Relaxed structures: Cu2As2O7

In Cu2As2O7, every Cu atom was replaced by Zn or Cd. Each began in the structure of Cu2As2O7, and the atoms and the lattice relaxed within its symmetry.

Cd2As2O7 (C2/m), held on the lattice of Cu2As2O7, relaxed in PBEsol:
{"group": "C2/m", "cell": {"a": 7.281, "b": 8.229, "c": 4.917, "beta": 111.93}, "sites": [["As", "4i", 0.2202, 0, 0.9174], ["Cd", "4h", 0, 0.291, 0.5], ["O", "2a", 0, 0, 0], ["O", "4i", 0.0987, 0.5, 0.7621], ["O", "8j", 0.248, 0.3355, 0.2583]]}
